Orthorhombic SrMg2AsP from first principles

SrMg2AsP was built from BaMg2P2 (I4/mmm) by replacing Ba by Sr, then making a 1 + 1 superlattice of P and As (110) planes (on the ordered crystal's own axes).

How was it computed?
VASP relaxed the cell in HSE06, with PBE PAW potentials (Mg, P, As, Sr_sv), a 450 eV cutoff, Gaussian smearing of 0.02 eV, 25% exact exchange screened at 0.2 1/Å, and energies, forces and stresses corrected to twice the k-points along each axis by r2SCAN's change. A copy was also relaxed with r2SCAN (VASP) and the machine-learned potential PET-MAD-S 1.6.

Computing times, on virtual CPUs of a shared AMD EPYC server
Method | k-points | One run
HSE06 (VASP) | 3×3×3 | not given
r2SCAN (VASP) | 5×5×5 | not given
r2SCAN+D3(BJ) (GPAW) | 5×5×5 | 7 min on 4 CPUs
TASK (GPAW) | 5×5×5 | 8.6 min on 2 CPUs
B1WC (VASP) | 3×3×3 | not given
PET-MAD-S 1.6 | n/a | under 1 s on 1 CPU
One run is the wall time to compute the 10-atom cell from scratch, at fixed geometry with those k-points, plus any analysis of its bands, orbitals and charges, which differs between methods. Semilocal runs correct the energies, forces and stresses of HSE06 (VASP) for a coarse k-mesh, and a single run's time leaves them out.

The formation energy's elemental references include orthorhombic P. The HSE06 k-mesh is coarse, which can put its gap about 0.05 eV off.

Where are the atoms?
The crystal is orthorhombic (Cmmm). Its primitive cell in POSCAR format:
SrMg2AsP
1.0
0 0 -5.9349
2.4465 -5.4036 0
-7.2904 -0.0451 0
Mg As P Sr
4 2 2 2
Direct
0.7466 0 0.5
0.2534 0.5 0.5
0.7466 0.5 0.5
0.2534 0 0.5
0 0.6301 0.2602
0 0.3699 0.7398
0.5 0.1361 0.2722
0.5 0.8639 0.7278
0 0 0
0.5 0.5 0

What is known of its stability?
At 0 K, PET-MAD-S 1.6 finds almost no stiffness against one strain.

What does the calculation predict?
Method | Band gap (eV) | Formation energy (eV/atom) | Volume per atom (Å³) | Harmonic-mean electron mass (m_e)
HSE06 | 1.08 | −0.958 | 23.45 | 0.271
r2SCAN | 0.92 | −1.019 | 23.53 | 0.288
PET-MAD-S 1.6 | n/a | −1.030 | 23.49 | n/a

In HSE06 the gap is indirect. PBEsol in the program VASP disagrees on the band gap, giving 0.31 eV. All-electron PBEsol in the program FLEUR disagrees on the band gap, giving 0.48 eV.